Monoclinic Ta3Si4C5Ge2 from first principles

This crystal was derived from Sn3Si4C5Ge2 (Cm; itself made from SiC by substitution) by replacing Sn by Ta.

How was it computed?
The geometry is from PBEsol (VASP, 520 eV cutoff) under symmetry constraints. Values from the machine-learned potential MACE-MPA-0 follow a separate relaxation.

Computing times, on virtual CPUs of a shared server
Method | k-points | One run
PBEsol (VASP) | 10×10×3 | 2.5 min on 8 CPUs
MACE-MPA-0 | n/a | under 1 s on 1 CPU
One run is the wall time to compute the 14-atom cell from scratch, at fixed geometry with those k-points, plus any analysis of its bands, orbitals and charges, which differs between methods.

An atom moved by 1.2 Å as the cell relaxed, so its bonds may not be those that it was built with. The density of states is a broadened average over interpolated bands, and can be 20% or more from the value at the Fermi level itself. The formation energy's elemental references include diamond-cubic C.

Where are the atoms?
Monoclinic, Cm (No. 8), with a = 12.317 Å, b = 3.093 Å, c = 9.049 Å, β = 94.2°
C 2a (0.0509, 0, 0.960), 2a (0.6789, 0, 0.758), 2a (0.3836, 0, 0.761), 2a (0.0266, 0, 0.559), 2a (0.5413, 0, 0.257)
Si 2a (0.5316, 0, 0.681), 2a (0.0809, 0, 0.368), 2a (0.5880, 0, 0.057), 2a (0.9099, 0, 0.880)
Ge 2a (0.8724, 0, 0.489), 2a (0.3838, 0, 0.175)
Ta 2a (0.2292, 0, 0.605), 2a (0.7335, 0, 0.273), 2a (0.2395, 0, 0.927)

What does the calculation predict?
Property | PBEsol | MACE-MPA-0
Formation energy (eV/atom) | 0.055 | 0.088
Volume per atom (Å³) | 12.28 | 12.63
Bulk modulus (GPa) | n/a | 132
Density of states within 0.4 eV of E_F (states/eV per atom) | 0.26 | n/a

It has no band gap in PBEsol.

What is known of its stability?
At 0 K, MACE-MPA-0 finds no imaginary vibration in a supercell of 56 atoms. In PBEsol it is unstable against its elements.